Relaxed structures: NaSe

Films of NaSe with (11-20) faces were cut to different thicknesses. Each has the bulk's composition, and bare surfaces. The in-plane lattice was held at the bulk's, and all atoms relaxed.

NaSe (P63/mmc), relaxed in HSE06:
{"group": "P6_3/mmc", "cell": {"a": 4.685, "c": 10.8}, "sites": [["Na", "2a", 0, 0, 0], ["Na", "2c", "1/3", "2/3", 0.25], ["Se", "4f", "1/3", "2/3", 0.6377]]}

The (11-20) surface of NaSe (P63/mmc), 4.7 Å film, relaxed in HSE06:
16
Lattice="10.8007 0 0 0 8.115 0 0 0 15.3288" pbc="T T F"
Na 8.101 0.907 6.488
Na 2.7 7.208 6.488
Se 1.491 1.659 6.689
Se 3.909 1.659 6.689
Se 6.891 6.456 6.689
Se 9.31 6.456 6.689
Na 0 4.057 6.762
Na 5.4 4.057 6.762
Na 0 0 8.566
Na 5.4 0 8.566
Se 6.891 2.398 8.64
Se 9.31 2.398 8.64
Se 1.491 5.717 8.64
Se 3.909 5.717 8.64
Na 2.7 3.15 8.84
Na 8.101 4.965 8.84

The (11-20) surface of NaSe (P63/mmc), 4.7 Å film, relaxed in PBEsol:
16
Lattice="10.544 0 0 0 8.0672 0 0 0 15.3288" pbc="T T F"
Na 7.908 0.872 6.446
Na 2.636 7.195 6.446
Na 0 4.034 6.63
Na 5.272 4.034 6.63
Se 1.405 1.646 6.795
Se 3.867 1.646 6.795
Se 6.677 6.421 6.795
Se 9.139 6.421 6.795
Se 6.677 2.388 8.533
Se 9.139 2.388 8.533
Se 1.405 5.68 8.533
Se 3.867 5.68 8.533
Na 0 0 8.699
Na 5.272 0 8.699
Na 2.636 3.162 8.883
Na 7.908 4.906 8.883

The (11-20) surface of NaSe (P63/mmc), 4.7 Å film, relaxed in r2SCAN:
16
Lattice="10.7651 0 0 0 8.066 0 0 0 15.3288" pbc="T T F"
Na 8.074 0.917 6.474
Na 2.691 7.149 6.474
Se 1.473 1.638 6.704
Se 3.91 1.638 6.704
Na 0 4.033 6.739
Na 5.383 4.033 6.739
Se 6.855 6.428 6.704
Se 9.292 6.428 6.704
Na 0 0 8.589
Na 5.383 0 8.589
Se 6.855 2.395 8.625
Se 9.292 2.395 8.625
Se 1.473 5.671 8.625
Se 3.91 5.671 8.625
Na 2.691 3.116 8.855
Na 8.074 4.95 8.855

The (11-20) surface of NaSe (P63/mmc), 7.0 Å film, relaxed in HSE06:
24
Lattice="10.8007 0 0 0 8.115 0 0 0 17.6576" pbc="T T F"
Se 1.487 1.599 6.483
Se 3.913 1.599 6.483
Se 6.887 6.516 6.483
Se 9.314 6.516 6.483
Na 8.101 0.934 6.63
Na 2.7 7.181 6.63
Na 0 4.057 6.74
Na 5.4 4.057 6.74
Na 0 0 8.829
Na 5.4 0 8.829
Se 6.89 2.529 8.829
Se 9.311 2.529 8.829
Na 2.7 2.759 8.829
Na 8.101 5.355 8.829
Se 1.489 5.586 8.829
Se 3.911 5.586 8.829
Na 0 4.057 10.917
Na 5.4 4.057 10.917
Na 8.101 0.934 11.027
Na 2.7 7.181 11.027
Se 1.487 1.599 11.175
Se 3.913 1.599 11.175
Se 6.887 6.516 11.175
Se 9.314 6.516 11.175

The (11-20) surface of NaSe (P63/mmc), 7.0 Å film, relaxed in PBEsol:
24
Lattice="10.544 0 0 0 8.0672 0 0 0 17.6576" pbc="T T F"
Se 1.413 1.555 6.512
Se 3.859 1.555 6.512
Se 6.685 6.512 6.512
Se 9.131 6.512 6.512
Na 7.908 0.97 6.646
Na 2.636 7.098 6.646
Na 0 4.034 6.717
Na 5.272 4.034 6.717
Na 0 0 8.829
Na 5.272 0 8.829
Se 6.676 2.529 8.829
Se 9.14 2.529 8.829
Na 2.636 2.749 8.829
Na 7.908 5.318 8.829
Se 1.404 5.538 8.829
Se 3.868 5.538 8.829
Na 0 4.034 10.94
Na 5.272 4.034 10.94
Na 7.908 0.97 11.012
Na 2.636 7.098 11.012
Se 1.413 1.555 11.146
Se 3.859 1.555 11.146
Se 6.685 6.512 11.146
Se 9.131 6.512 11.146

The (11-20) surface of NaSe (P63/mmc), 7.0 Å film, relaxed in r2SCAN:
24
Lattice="10.7651 0 0 0 8.066 0 0 0 17.6576" pbc="T T F"
Se 1.47 1.569 6.502
Se 3.912 1.569 6.502
Se 6.853 6.497 6.502
Se 9.295 6.497 6.502
Na 8.074 0.961 6.629
Na 2.691 7.105 6.629
Na 0 4.033 6.741
Na 5.383 4.033 6.741
Na 0 0 8.829
Na 5.383 0 8.829
Se 6.851 2.524 8.829
Se 9.297 2.524 8.829
Na 2.691 2.751 8.829
Na 8.074 5.315 8.829
Se 1.468 5.542 8.829
Se 3.915 5.542 8.829
Na 0 4.033 10.917
Na 5.383 4.033 10.917
Na 8.074 0.961 11.029
Na 2.691 7.105 11.029
Se 1.47 1.569 11.156
Se 3.912 1.569 11.156
Se 6.853 6.497 11.156
Se 9.295 6.497 11.156

The (11-20) surface of NaSe (P63/mmc), 9.3 Å film, relaxed in HSE06:
32
Lattice="10.8007 0 0 0 8.115 0 0 0 19.9864" pbc="T T F"
Na 8.101 0.949 6.575
Se 1.487 1.591 6.583
Se 3.913 1.591 6.583
Se 6.888 6.524 6.583
Se 9.313 6.524 6.583
Na 2.7 7.166 6.575
Na 0 4.057 6.681
Na 5.4 4.057 6.681
Se 6.888 2.56 8.708
Se 9.313 2.56 8.708
Se 1.488 5.555 8.708
Se 3.913 5.555 8.708
Na 0 0 8.792
Na 5.4 0 8.792
Na 2.7 2.816 8.905
Na 8.101 5.299 8.905
Na 8.101 1.242 11.081
Na 2.7 6.873 11.081
Na 0 4.057 11.194
Na 5.4 4.057 11.194
Se 1.488 1.498 11.278
Se 3.913 1.498 11.278
Se 6.888 6.617 11.278
Se 9.313 6.617 11.278
Na 0 0 13.306
Na 5.4 0 13.306
Se 6.888 2.466 13.403
Se 9.313 2.466 13.403
Na 2.7 3.108 13.411
Na 8.101 5.007 13.411
Se 1.487 5.649 13.403
Se 3.913 5.649 13.403

The (11-20) surface of NaSe (P63/mmc), 9.3 Å film, relaxed in PBEsol:
32
Lattice="10.544 0 0 0 8.0672 0 0 0 19.9864" pbc="T T F"
Na 7.908 0.939 6.567
Na 0 4.034 6.62
Na 5.272 4.034 6.62
Na 2.636 7.128 6.567
Se 1.409 1.58 6.713
Se 3.863 1.58 6.713
Se 6.681 6.487 6.713
Se 9.135 6.487 6.713
Se 6.673 2.533 8.649
Se 9.143 2.533 8.649
Se 1.401 5.535 8.649
Se 3.871 5.535 8.649
Na 0 0 8.905
Na 5.272 0 8.905
Na 2.636 2.836 8.991
Na 7.908 5.231 8.991
Na 7.908 1.198 10.995
Na 2.636 6.869 10.995
Na 0 4.034 11.082
Na 5.272 4.034 11.082
Se 1.401 1.501 11.338
Se 3.871 1.501 11.338
Se 6.673 6.566 11.338
Se 9.143 6.566 11.338
Se 6.681 2.454 13.274
Se 9.135 2.454 13.274
Se 1.409 5.613 13.274
Se 3.863 5.613 13.274
Na 0 0 13.366
Na 5.272 0 13.366
Na 2.636 3.095 13.419
Na 7.908 4.973 13.419

The (11-20) surface of NaSe (P63/mmc), 9.3 Å film, relaxed in r2SCAN:
32
Lattice="10.7651 0 0 0 8.066 0 0 0 19.9864" pbc="T T F"
Na 8.074 0.968 6.58
Se 1.47 1.566 6.62
Se 3.913 1.566 6.62
Se 6.852 6.5 6.62
Se 9.295 6.5 6.62
Na 2.691 7.098 6.58
Na 0 4.033 6.682
Na 5.383 4.033 6.682
Se 6.85 2.552 8.712
Se 9.298 2.552 8.712
Se 1.467 5.514 8.712
Se 3.915 5.514 8.712
Na 0 0 8.829
Na 5.383 0 8.829
Na 2.691 2.801 8.926
Na 8.074 5.265 8.926
Na 8.074 1.232 11.06
Na 2.691 6.834 11.06
Na 0 4.033 11.158
Na 5.383 4.033 11.158
Se 1.467 1.481 11.274
Se 3.915 1.481 11.274
Se 6.85 6.585 11.274
Se 9.298 6.585 11.274
Na 0 0 13.305
Na 5.383 0 13.305
Se 6.852 2.467 13.366
Se 9.295 2.467 13.366
Na 2.691 3.065 13.406
Na 8.074 5.001 13.406
Se 1.47 5.599 13.366
Se 3.913 5.599 13.366

The (11-20) surface of NaSe (P63/mmc), 11.6 Å film, relaxed in HSE06:
40
Lattice="10.8007 0 0 0 8.115 0 0 0 22.3152" pbc="T T F"
Se 1.487 1.577 6.506
Se 3.913 1.577 6.506
Se 6.888 6.538 6.506
Se 9.313 6.538 6.506
Na 8.101 0.965 6.628
Na 2.7 7.15 6.628
Na 0 4.057 6.699
Na 5.4 4.057 6.699
Na 0 0 8.764
Na 5.4 0 8.764
Se 6.889 2.592 8.78
Se 9.312 2.592 8.78
Na 2.7 2.763 8.842
Na 8.101 5.352 8.842
Se 1.488 5.523 8.78
Se 3.912 5.523 8.78
Na 8.101 1.268 11.158
Se 1.486 1.41 11.158
Se 3.915 1.41 11.158
Na 0 4.057 11.158
Na 5.4 4.057 11.158
Se 6.886 6.705 11.158
Se 9.315 6.705 11.158
Na 2.7 6.847 11.158
Se 6.889 2.592 13.535
Se 9.312 2.592 13.535
Na 2.7 2.763 13.473
Na 8.101 5.352 13.473
Se 1.488 5.523 13.535
Se 3.912 5.523 13.535
Na 0 0 13.551
Na 5.4 0 13.551
Na 0 4.057 15.617
Na 5.4 4.057 15.617
Na 8.101 0.965 15.687
Na 2.7 7.15 15.687
Se 1.487 1.577 15.809
Se 3.913 1.577 15.809
Se 6.888 6.538 15.809
Se 9.313 6.538 15.809

The (11-20) surface of NaSe (P63/mmc), 11.6 Å film, relaxed in PBEsol:
40
Lattice="10.544 0 0 0 8.0672 0 0 0 22.3152" pbc="T T F"
Se 1.413 1.546 6.567
Se 3.859 1.546 6.567
Se 6.685 6.521 6.567
Se 9.131 6.521 6.567
Na 7.908 0.986 6.652
Na 0 4.034 6.682
Na 5.272 4.034 6.682
Na 2.636 7.081 6.652
Na 0 0 8.809
Na 5.272 0 8.809
Se 6.677 2.581 8.786
Se 9.139 2.581 8.786
Se 1.405 5.486 8.786
Se 3.867 5.486 8.786
Na 2.636 2.76 8.876
Na 7.908 5.308 8.876
Na 7.908 1.275 11.158
Se 1.409 1.393 11.158
Se 3.863 1.393 11.158
Na 0 4.034 11.158
Na 5.272 4.034 11.158
Se 6.681 6.674 11.158
Se 9.135 6.674 11.158
Na 2.636 6.792 11.158
Na 2.636 2.76 13.439
Na 7.908 5.308 13.439
Na 0 0 13.506
Na 5.272 0 13.506
Se 6.677 2.581 13.529
Se 9.139 2.581 13.529
Se 1.405 5.486 13.529
Se 3.867 5.486 13.529
Na 0 4.034 15.633
Na 5.272 4.034 15.633
Na 7.908 0.986 15.664
Se 1.413 1.546 15.748
Se 3.859 1.546 15.748
Se 6.685 6.521 15.748
Se 9.131 6.521 15.748
Na 2.636 7.081 15.664

The (11-20) surface of NaSe (P63/mmc), 11.6 Å film, relaxed in r2SCAN:
40
Lattice="10.7651 0 0 0 8.066 0 0 0 22.3152" pbc="T T F"
Se 1.471 1.551 6.543
Se 3.912 1.551 6.543
Se 6.853 6.515 6.543
Se 9.294 6.515 6.543
Na 8.074 0.986 6.639
Na 2.691 7.08 6.639
Na 0 4.033 6.713
Na 5.383 4.033 6.713
Na 0 0 8.789
Na 5.383 0 8.789
Se 6.851 2.583 8.796
Se 9.297 2.583 8.796
Se 1.468 5.483 8.796
Se 3.914 5.483 8.796
Na 2.691 2.751 8.865
Na 8.074 5.315 8.865
Na 8.074 1.27 11.158
Se 1.468 1.394 11.158
Se 3.915 1.394 11.158
Na 0 4.033 11.158
Na 5.383 4.033 11.158
Se 6.85 6.672 11.158
Se 9.297 6.672 11.158
Na 2.691 6.796 11.158
Na 0 0 13.526
Na 5.383 0 13.526
Se 6.851 2.583 13.52
Se 9.297 2.583 13.52
Na 2.691 2.751 13.45
Na 8.074 5.315 13.45
Se 1.468 5.483 13.52
Se 3.914 5.483 13.52
Na 0 4.033 15.602
Na 5.383 4.033 15.602
Na 8.074 0.986 15.676
Na 2.691 7.08 15.676
Se 1.471 1.551 15.772
Se 3.912 1.551 15.772
Se 6.853 6.515 15.772
Se 9.294 6.515 15.772
